Relaxed structures: Mg3ICl5

One point defect at a time was put into Mg3ICl5: Mg-on-Cl antisite (site 1 of 2); Cl interstitial; Cu interstitial. The perfect cell has 27 atoms. Its lattice was held, and the atoms relaxed.

A neutral Mg-on-Cl antisite (site 1 of 2) in Mg3ICl5 (P31m), 27-atom cell, spin-polarized, relaxed in r2SCAN+D3(BJ) (VASP):
27
Lattice="5.5456 -3.2018 6.278 5.5456 3.2018 -6.278 0 6.4035 6.278" pbc="T T T"
Mg 5.218 5.525 -3.308
I 1.879 1.05 -1.926
I 7.446 4.239 -1.937
Cl 3.773 4.299 -1.485
Cl 5.558 7.39 -1.485
Cl 5.592 1.051 -1.445
Cl 9.286 1.182 -1.169
Mg 5.494 3.148 -0.099
Mg 7.419 0.065 -0.019
Mg 3.747 6.375 0.004
Mg 0.071 0.337 0.254
Mg 1.593 2.972 0.254
Mg 9.44 3.088 0.531
Cl 3.728 2.1 1.244
Cl 5.589 5.311 1.23
Cl 7.215 2.135 1.342
I 7.424 4.252 4.449
Cl 3.734 4.236 4.833
Cl 5.468 0.972 5.109
Mg 3.767 6.363 6.143
Mg 1.87 3.274 6.179
Mg 5.501 3.148 6.259
Cl 1.895 5.327 7.522
Cl 5.573 5.321 7.531
Cl 7.436 2.075 7.573
Cl 3.607 2.289 7.62
Cl 9.315 5.329 7.573

A neutral Mg-on-Cl antisite (site 1 of 2) in Mg3ICl5 (P31m), 27-atom cell, spin-polarized, relaxed in rev-vdW-DF2 (VASP):
27
Lattice="5.5764 -3.2195 6.2363 5.5764 3.2195 -6.2363 0 6.4391 6.2363" pbc="T T T"
Mg 5.223 5.57 -3.341
I 1.903 1.048 -1.939
I 7.489 4.261 -1.896
Cl 5.625 1.059 -1.454
Cl 3.784 4.317 -1.466
Cl 5.589 7.442 -1.466
Cl 9.335 1.179 -1.208
Mg 5.519 3.161 -0.078
Mg 7.461 0.063 -0.022
Mg 3.768 6.41 0.027
Mg 0.078 0.328 0.231
Mg 1.614 2.988 0.231
Mg 9.453 3.128 0.454
Cl 3.751 2.098 1.269
Cl 5.617 5.342 1.263
Cl 7.256 2.128 1.36
I 7.473 4.271 4.412
Cl 3.754 4.258 4.782
Cl 5.505 0.984 5.029
Mg 3.796 6.394 6.106
Mg 5.535 3.165 6.214
Mg 1.881 3.299 6.159
Cl 7.466 2.078 7.545
Cl 5.606 5.349 7.501
Cl 1.918 5.361 7.505
Cl 9.369 5.374 7.545
Cl 3.644 2.311 7.597

A neutral Cl interstitial in Mg3ICl5 (P31m), 27-atom cell, spin-polarized, relaxed in r2SCAN+D3(BJ) (VASP):
28
Lattice="5.5456 -3.2018 6.278 5.5456 3.2018 -6.278 0 6.4035 6.278" pbc="T T T"
I 1.849 1.079 -1.758
I 7.394 4.241 -1.819
Cl 5.562 7.465 -1.384
Cl 3.708 4.229 -1.232
Cl 5.654 1.011 -1.065
Cl 9.134 1.011 -1.065
Mg 5.449 3.212 0.046
Mg 3.783 6.323 0.011
Mg 5.498 9.521 0.056
Mg 1.849 3.221 0.16
Cl 3.693 2.09 1.423
Cl 7.394 2.824 1.41
Cl 5.572 5.382 1.361
Cl 7.394 0.635 2.579
I 7.394 4.268 4.577
Cl 3.68 4.263 4.894
Cl 5.535 1.028 5.046
Mg 1.849 3.251 6.247
Mg 3.793 0.01 6.324
Mg 5.46 3.121 6.289
Mg 3.744 6.32 6.334
Mg 7.394 6.224 6.602
Cl 3.67 2.181 7.639
Cl 1.849 5.335 7.618
Cl 5.55 -1.112 7.701
Cl 7.394 2.127 7.673
Cl 5.354 5.075 7.693
Cl 9.434 5.075 7.693

A neutral Cl interstitial in Mg3ICl5 (P31m), 27-atom cell, spin-polarized, relaxed in rev-vdW-DF2 (VASP):
28
Lattice="5.5764 -3.2195 6.2363 5.5764 3.2195 -6.2363 0 6.4391 6.2363" pbc="T T T"
I 1.859 1.105 -1.784
I 7.435 4.262 -1.819
Cl 5.6 7.508 -1.409
Cl 3.737 4.262 -1.228
Cl 5.682 1.019 -1.095
Cl 9.188 1.019 -1.095
Mg 3.813 6.364 0.019
Mg 5.523 9.578 0.039
Mg 5.483 3.227 0.052
Mg 1.859 3.253 0.173
Mg 7.435 -0.157 0.328
Cl 3.713 2.098 1.426
Cl 7.435 2.797 1.397
Cl 5.615 5.411 1.377
Cl 7.435 0.553 2.618
I 7.435 4.297 4.549
Cl 3.694 4.288 4.827
Cl 5.557 1.043 5.009
Mg 1.859 3.27 6.205
Mg 3.811 0.008 6.288
Mg 5.481 3.145 6.256
Mg 3.771 6.358 6.275
Cl 7.435 2.148 7.649
Cl 3.679 2.192 7.613
Cl 1.859 5.381 7.562
Cl 5.581 -1.122 7.663
Cl 5.35 5.107 7.658
Cl 9.52 5.107 7.658

A neutral Cu interstitial in Mg3ICl5 (P31m), 27-atom cell, spin-polarized, relaxed in r2SCAN+D3(BJ) (VASP):
28
Lattice="5.5456 -3.2018 6.278 5.5456 3.2018 -6.278 0 6.4035 6.278" pbc="T T T"
I 7.394 4.398 -1.746
I 1.849 1.312 -1.61
Cl 5.555 1.216 -1.336
Cl 9.233 1.216 -1.336
Cl 5.575 7.607 -1.29
Cl 3.634 4.372 -1.088
Mg 7.394 0.193 -0.006
Mg 3.767 0.125 0.053
Mg 11.021 0.125 0.053
Mg 5.498 3.285 0.096
Mg 1.849 3.415 0.524
Cl 7.394 2.275 1.37
Cl 5.561 5.484 1.417
Cl 3.911 2.105 1.505
Cu 1.849 3.564 3.221
I 7.394 4.398 4.462
Cl 3.667 4.405 4.988
Cl 5.608 1.17 5.19
Mg 5.505 3.346 6.334
Mg 9.283 3.346 6.334
Mg 3.745 0.084 6.374
Mg 1.849 3.392 6.455
Cl 5.567 5.481 7.632
Cl 9.221 5.481 7.632
Cl 3.681 2.283 7.695
Cl 7.394 2.633 7.727
Cl 1.849 5.5 7.687
Cl 5.331 -1.097 7.783

A neutral Cu interstitial in Mg3ICl5 (P31m), 27-atom cell, spin-polarized, relaxed in rev-vdW-DF2 (VASP):
28
Lattice="5.5764 -3.2195 6.2363 5.5764 3.2195 -6.2363 0 6.4391 6.2363" pbc="T T T"
I 7.435 4.44 -1.736
I 1.859 1.302 -1.619
Cl 5.588 1.216 -1.342
Cl 9.283 1.216 -1.342
Cl 5.596 7.656 -1.277
Cl 3.665 4.4 -1.123
Mg 7.435 0.192 0.011
Mg 3.795 0.121 0.07
Mg 11.076 0.121 0.07
Mg 5.536 3.302 0.093
Mg 3.762 6.582 0.067
Mg 1.859 3.41 0.421
Cl 7.435 2.281 1.393
Cl 5.584 5.509 1.434
Cl 3.93 2.126 1.509
Cu 1.859 3.651 3.094
I 7.435 4.419 4.438
Cl 3.698 4.436 4.959
Cl 5.629 1.181 5.113
Mg 3.758 0.082 6.329
Mg 5.532 3.363 6.303
Mg 1.859 3.41 6.421
Cl 5.602 5.51 7.623
Cl 9.268 5.51 7.623
Cl 5.364 -1.094 7.745
Cl 3.71 2.29 7.671
Cl 7.435 2.62 7.698
Cl 1.859 5.529 7.667
